YbScSb4 (Amm2)

The starting structure is that of YbSb2 (Cmcm), with 1/2 of the Yb replaced by Sc in one ordered arrangement.

How was it computed?
Structure relaxed by PBE in the program VASP. Also run on that structure: all-electron LDA (VWN) (FLEUR). Relaxed separately: the machine-learned potential PET-OMat-S.

Computing times, on virtual CPUs of a shared server
Method | k-points | One run
PBE (VASP) | 8×9×9 | not given
LDA (VWN) (FLEUR) | 8×9×9 | 16 min on 8 CPUs
PET-OMat-S | n/a | under 1 s on 1 CPU
One run is the wall time to compute the 6-atom cell from scratch, at fixed geometry with those k-points, plus any analysis of its bands, orbitals and charges, which differs between methods.

A machine-learned potential finds that this structure, once disturbed, distorts and gains at least 51 meV per atom. The density of states is a broadened average over interpolated bands, and can be 20% or more from the value at the Fermi level itself. PBE: The 4f electrons are frozen in the core as in Yb3+, so there are no 4f levels or moments; without U the 4f levels lie too near the Fermi level. LDA (VWN): The open 4f shell is treated as ordinary bands, which puts it at or too near the Fermi level, so gaps aren't realistic.

Where are the atoms?
{"space_group": "Amm2 (No. 38)", "abc_angstrom": [4.648, 4.162, 15.826], "angles": [90, 90, 90], "sites": [["Sc", "2a", 0, 0, 0.1029], ["Sb", "2b", 0.5, 0, 0.565], ["Sb", "2a", 0, 0, 0.4402], ["Sb", "2b", 0.5, 0, 0.2466], ["Sb", "2a", 0, 0, 0.7474], ["Yb", "2b", 0.5, 0, 0.8979]]}

What is known of its stability?
At 0 K, PET-OMat-S finds it unstable against strain.

What does the calculation predict?
Formation energy (eV/atom): PBE gives −0.535, PET-OMat-S gives −0.537
Volume per atom (Å³): PBE gives 25.51, PET-OMat-S gives 25.65
Density of states at E_F (states/eV per atom): PBE gives 0.58, LDA (VWN) gives 0.74

It has no band gap in PBE, and the states at the Fermi level are mainly Sb p and Sc d. In ABINIT, PBE gives a density of states at E_F of 0.76 states/eV per atom.